Computed properties of SnGeC10 (P3m1)

SnGeC10 was derived from SnGeSi10 (P3m1; itself made from Si by substitution) by replacing Si by C.

Method
We optimised the atoms and lattice with plane-wave r2SCAN in VASP, keeping the symmetry. For comparison we relaxed it with PBEsol (VASP).

Computing times, on virtual CPUs of a shared Intel Xeon server
Method | k-points | One run
r2SCAN (VASP) | 11×11×2 | not given
PBEsol (VASP) | 11×11×2 | not given
MS2 (GPAW) | 11×11×2 | 2.9 min on 2 CPUs
MS0 (VASP) | 11×11×2 | not given
HSE06 (VASP) | 12×12×2 | not given
sX-LDA (VASP) | 6×6×1 | not given
One run is the wall time to compute the 12-atom cell from scratch, at fixed geometry with those k-points, plus any analysis of its bands, orbitals and charges, which differs between methods. HSE06 (VASP) takes its exact exchange from every second k-point along each axis.

An atom moved by 1.7 Å as the cell relaxed, so its bonds may not be those that it was built with. The cell's proportions changed by 39% as it relaxed. A machine-learned potential finds that this structure, once disturbed, distorts and gains at least 543 meV per atom. The formation energy's elemental references include diamond-cubic C. The density of states is a broadened average over interpolated bands, and can be 20% or more from the value at the Fermi level itself.

Properties
Property | Method and value
Formation energy (eV/atom) | r2SCAN gives 0.873, PBEsol gives 0.832
Volume per atom (Å³) | r2SCAN gives 9.13, PBEsol gives 9.00
Density of states within 0.4 eV of E_F (states/eV per atom) | r2SCAN gives 0.13, PBEsol gives 0.13
Highest phonon at Γ (cm⁻¹) | PBEsol gives 1250

It has no band gap in r2SCAN. It has none in HSE06 either. The machine-learned potential SevenNet-0 has no result, as it relaxes the crystal to another structure.

Stability
At 0 K, r2SCAN finds a vibration that is very soft or unstable. In r2SCAN it is unstable against its elements.

Structure
The crystal is trigonal, P3m1 (No. 156), with a = 2.645 Å, c = 18.074 Å. Its sites are C 1a (0, 0, 0.2246), 1b (1/3, 2/3, 0.3356), 1a (0, 0, 0.3060), 1c (2/3, 1/3, 0.4490), 1b (1/3, 2/3, 0.4205), 1a (0, 0, 0.5638), 1c (2/3, 1/3, 0.5339), 1a (0, 0, 0.6454), 1c (2/3, 1/3, 0.9359), 1b (1/3, 2/3, 0.9356); Ge 1c (2/3, 1/3, 0.1526); Sn 1b (1/3, 2/3, 0.7472).